ScAlGa2Nb4O16 (P1)

This crystal was derived from ScNbO4 (P2/c) by making a 2 + 2 superlattice of Sc and Ga (001) planes, then replacing 50% of the Sc by Al in an ordered pattern.

The geometry is from r2SCAN (VASP, 520 eV cutoff). Single-point runs followed with the hybrid HSE06 (VASP).

Computing times, on virtual CPUs of a shared Intel Xeon server
Method | k-points | One run
r2SCAN (VASP) | 4×4×2 | 3 min on 6 CPUs
TASK (VASP) | 4×4×2 | 18 min on 4 CPUs
CAM-B3LYP (VASP) | 2×2×1 | 2.2 min on 12 CPUs
HSE06 (VASP) | 2×2×1 | 2.2 min on 12 CPUs
One run is the wall time to compute the 24-atom cell from scratch, at fixed geometry with those k-points, plus any analysis of its bands, orbitals and charges, which differs between methods.

The crystal is triclinic, P1 (No. 1), with a = 4.647 Å, b = 5.585 Å, c = 9.942 Å, α = 89.9°, β = 89.5°, γ = 89.8°. Its sites are O (0.773, 0.125, 0.969), (0.773, 0.111, 0.458), (0.230, 0.884, 0.537), (0.232, 0.901, 0.051), (0.235, 0.118, 0.787), (0.221, 0.121, 0.285), (0.764, 0.893, 0.702), (0.775, 0.891, 0.209), (0.738, 0.387, 0.714), (0.730, 0.380, 0.209), (0.289, 0.606, 0.784), (0.273, 0.614, 0.291), (0.279, 0.381, 0.537), (0.254, 0.385, 0.040), (0.703, 0.611, 0.966), (0.732, 0.608, 0.458); Ga (0.002, 0.169, 0.623), (0.999, 0.835, 0.375); Al (0.998, 0.165, 0.127); Sc (0.000, 0.826, 0.876); Nb (0.507, 0.679, 0.620), (0.497, 0.686, 0.130), (0.496, 0.314, 0.879), (0.500, 0.309, 0.372).

Method | Band gap (eV) | Formation energy (eV/atom) | Volume per atom (Å³) | Harmonic-mean electron mass (m_e)
r2SCAN | 3.62 | −2.933 | 10.75 | 1.989
HSE06 | 4.72 | n/a | n/a | n/a

In r2SCAN the gap is nearly direct in this ordered cell; the valence edge is mainly O p. CAM-B3LYP typically makes a semiconductor's gap 2.5 eV too wide. The hybrid CAM-B3LYP in the program VASP disagrees on the band gap, giving 7.97 eV.

At 0 K, the machine-learned potential MACE-MPA-0 finds no imaginary vibration in a supercell of 48 atoms. Its r2SCAN energy of mixing from ScGaNb2O8 and AlGaNb2O8 in the P-1 structure is +6 meV/atom.